Crystal record: Li2ZnV3O8 (P31c)

The starting structure is that of Li2MnV3O8 (P31c), with Mn replaced by Zn.

VASP relaxed the atoms and the lattice in PBE+U, with PBE PAW potentials (Li_sv, O, V_pv, Zn), a 520 eV cutoff, Gaussian smearing of 0.05 eV, U = 3.25 eV on V d and 5×5×2 k-points along the computed cell's own vectors. r2SCAN was run once at that geometry, with no U, from the same starting spins. The spins are collinear and spin–orbit coupling is left out, so no moment has an orbital part. An atom's moment is the part within a sphere round it, so the atoms' moments needn't add up to the cell's. In a test, such moments on V to Ni lay typically 0.2 to 0.4 μB from measured ordered moments. In a test, a search of spin orders like the one below ended with antiparallel spins for three in four known antiferromagnets, and with parallel ones for seven in eight ferromagnets.

Computing times, on virtual CPUs of a shared Intel Xeon server
Method | k-points | Work | Runs | Total CPU time
PBE+U (VASP) | 5×5×2 | 1 cell of 28 atoms, relaxed | 4 | 2.1 h
r2SCAN (VASP) | 5×5×2 | 1 cell of 28 atoms, fixed geometry | 1 | 53 min
A total includes any relaxation, mostly from another method's geometry, and further runs for band edges, spin states, other properties or references, whose cells and meshes can differ.

The PBE+U formation energy is against the pure elements, each relaxed by the same method but with no U on V. It includes the fitted corrections of Wang et al. (2021) that the Materials Project uses: −0.687 eV for each O and −1.700 eV for each V. In a test on known compounds, such values lay typically 0.05 eV per atom from measured enthalpies, and over 0.18 in one case of ten. It doesn't show whether the crystal is stable against other compounds.

The crystal is trigonal (P31c). Its 28-atom cell in extended XYZ format, in Å:
28
Lattice="5.9029 0 0 -2.9514 5.112 0 0 0 9.7918" pbc="T T T"
Li 0 3.408 8.774
Li 0 0 9.749
Li 0 0 4.853
Li 2.951 1.704 3.878
O -1.516 4.383 5.939
O -1.372 2.712 3.207
O 0 3.408 0.987
O 0 0 3.054
O 0 0 7.95
O -0.087 1.607 5.939
O 0.083 4.944 3.207
O 1.289 2.568 3.207
O 1.436 0.729 1.043
O 1.603 4.233 5.939
O 1.579 2.4 8.102
O 3.035 0.168 8.102
O 2.951 1.704 5.883
O 2.865 3.505 1.043
O 4.24 2.544 8.102
O 4.554 0.879 1.043
V -1.506 4.147 2.097
V 0.113 1.734 2.097
V 1.393 4.342 2.097
V 1.446 0.965 6.993
V 3.064 3.378 6.993
V 4.344 0.77 6.993
Zn 0 3.408 4.945
Zn 2.951 1.704 0.049

Spin moments in μB, in the same order of atoms:
PBE+U: 0.00 0.00 0.00 0.00 −0.02 −0.05 0.01 0.00 0.00 −0.02 −0.05 −0.05 −0.02 −0.02 −0.05 −0.05 0.01 −0.02 −0.05 −0.02 1.03 1.03 1.03 1.03 1.03 1.03 0.00 0.00
r2SCAN: 0.00 0.00 0.00 0.00 −0.02 −0.05 0.02 0.02 0.02 −0.02 −0.05 −0.05 −0.02 −0.02 −0.05 −0.05 0.02 −0.02 −0.05 −0.02 1.01 1.01 1.01 1.01 1.01 1.01 0.00 0.00

Property | Method and value
Net spin moment of the 28-atom cell | PBE+U gives 6.00 μB, r2SCAN gives 6.00 μB
Formation energy | PBE+U gives −2.370 eV/atom
Volume | PBE+U gives 10.55 Å³ per atom

In PBE+U the state given has parallel spins, and a gap at the computed k-points. Its spins started with sizes of 3 μB on V. The crystal was first relaxed from a start with parallel spins, and two other patterns of signs were then tried at that geometry. The first state is the one given. The nearest other had antiparallel spins that cancel, and lay within 1 meV per atom of V of it, above or below. So small a difference leaves the true order open. The relaxation kept the symmetry of the atoms and their starting spins. Any distortions of under 0.02 Å were then averaged out.